Sc2NbSiO7 (Cm)

Sc2NbSiO7 was modelled from Sc2V2O7 (C2/m) by replacing 50% of the V by Nb in an ordered pattern, then replacing V by Si.

How was it computed?
r2SCAN: meta-GGA DFT (our DFT code), gave the structure
HSE06: hybrid DFT (our DFT code), relaxed for itself
PBEsol: plane-wave DFT (our DFT code), relaxed for itself

Computing times, on virtual CPUs of a shared AMD EPYC server
Method | k-points | One run
r2SCAN (our DFT code) | 6×6×6 | 54 s on 1 CPU
PBEsol (our DFT code) | 6×6×6 | 48 s on 1 CPU
TPSS (VASP) | 6×6×6 | not given
HLE17 (VASP) | 6×6×6 | not given
HSE06 (our DFT code) | 6×6×6 | 72 s on 4 CPUs
PBEsol+DMFT (w2dynamics) | 8×6×6 | not given
One run is the wall time to compute the 11-atom cell from scratch, at fixed geometry with those k-points, plus any analysis of its bands, orbitals and charges, which differs between methods. DMFT's k-points and times are for primitive cells, which can have fewer atoms, and one run covers its bands and all the iterations of its loop.

HSE06 tends to make a metal's bands too wide and its moments too large, so a GGA is often nearer to measurement. The density of states is a broadened average over interpolated bands, and can be 20% or more from the value at the Fermi level itself. A review of the runs doubts the band gap and density of states from PBEsol (our DFT code), r2SCAN (our DFT code), TPSS (VASP), HLE17 (VASP) and HSE06 (our DFT code), as a missing or small moment may come from starting with too little spin, or none.

Where are the atoms?
The crystal is monoclinic (Cm). Its primitive cell in extended XYZ format, in Å:
11
Lattice="3.2507 -4.376 -0.023 3.2507 4.376 -0.023 -0.9704 0 4.9313" pbc="T T T"
O 5.925 0 2.238
O 1.808 0 3.786
O 3.457 0 1.552
O 1.37 1.663 1.007
O 4.253 -1.352 3.8
O 4.253 1.352 3.8
O 1.37 -1.663 1.007
Sc 2.249 -1.658 4.889
Sc 2.249 1.658 4.889
Nb 1.311 0 1.917
Si 4.457 0 2.892

What does the calculation predict?
Property | r2SCAN | HSE06 | PBEsol
Formation energy (eV/atom) | −3.233 | −3.107 | −3.044
Volume per atom (Å³) | 12.74 | 12.69 | 12.65
Bulk modulus (GPa) | n/a | n/a | 133
Density of states within 0.4 eV of E_F (states/eV per atom) | 0.33 | 0.17 | 0.36
Shear modulus (GPa) | n/a | n/a | 48
Debye temperature from elasticity (K) | n/a | n/a | 508

It has no band gap in r2SCAN, and the states at the Fermi level are mainly Nb d and Sc d. It has none in HSE06 either. Dynamical mean-field theory (PBEsol+DMFT in w2dynamics; U = 3.1 eV and J = 0.48 eV on Nb d; a static U of 8 eV on O p) describes the paramagnet at 600 K. Such results depend on U and J, and some true Mott insulators stay metals. The paramagnet is a bad metal, in which d electrons of Nb scatter too strongly to form quasiparticles, so it has no mass enhancement. It has unscreened d moments of up to 0.8 μB.

What is known of its stability?
At 0 K, r2SCAN finds no imaginary vibration at the zone centre.